Crystal record: Sc6Mn3Al2GaC3 (C2/m)

This crystal was derived from Sc2MnGaC (P4/mmm) by replacing 66.7% of the Ga by Al in an ordered pattern.

Method
VASP relaxed the cell in r2SCAN, with PBE PAW potentials (C, Al, Sc_sv, Mn_pv, Ga_d), a 520 eV cutoff, Gaussian smearing of 0.1 eV. A copy was also relaxed with PBEsol (VASP) and the machine-learned potential PET-OMat-S.

Computing times, on virtual CPUs of a shared Intel Xeon server
Method | k-points | One run
r2SCAN (VASP) | 6×6×4 | not given
r2SCAN (GPAW) | 6×6×4 | 16 min on 8 CPUs
PBEsol (VASP) | 6×6×4 | not given
PET-OMat-S | n/a | under 1 s on 1 CPU
PBEsol+DMFT (w2dynamics) | 6×6×6 | not given
One run is the wall time to compute the 15-atom cell from scratch, at fixed geometry with those k-points, plus any analysis of its bands, orbitals and charges, which differs between methods. DMFT's k-points and times are for primitive cells, which can have fewer atoms, and one run covers its bands and all the iterations of its loop.

The properties listed below are for a state with no moment on Mn. The formation energy's elemental references include diamond-cubic C and antiferromagnetic fcc Mn. The density of states is a broadened average over interpolated bands, and can be 20% or more from the value at the Fermi level itself.

Structure
data_Sc6Mn3Al2GaC3
_symmetry_space_group_name_H-M 'C2/m'
_symmetry_Int_Tables_number 12
_cell_length_a 9.787
_cell_length_b 6.418
_cell_length_c 7.411
_cell_angle_alpha 90
_cell_angle_beta 101.12
_cell_angle_gamma 90
loop_
_atom_site_label
_atom_site_fract_x
_atom_site_fract_y
_atom_site_fract_z
C1 0.166 0 0.1676
C2 0 0.5 0.5
Sc1 0.25 0.25 0
Sc2 0.0765 0.2502 0.327
Mn1 0 0 0
Mn2 0.3299 0 0.3398
Al1 0.1723 0 0.6566
Ga1 0 0.5 0

Stability
At 0 K, PET-OMat-S finds no imaginary vibration in a supercell of 60 atoms.

Properties
Property | Method and value
Formation energy (eV/atom) | r2SCAN gives −0.474, PBEsol gives −0.511, PET-OMat-S gives −0.496
Volume per atom (Å³) | r2SCAN gives 15.22, PBEsol gives 14.83, PET-OMat-S gives 15.33
Bulk modulus (GPa) | PET-OMat-S gives 128
Density of states within 0.4 eV of E_F (states/eV per atom) | r2SCAN gives 0.37, PBEsol gives 0.45

It has no band gap in r2SCAN, and the states at the Fermi level are mainly Mn d and Sc d. Dynamical mean-field theory (PBEsol+DMFT in w2dynamics; U = 6 eV and J = 0.76 eV on Mn d) describes the paramagnet at 600 K. Such results depend on U and J. The paramagnet is a Fermi liquid. It has a mass enhancement of 1.4 and no large unscreened d moment.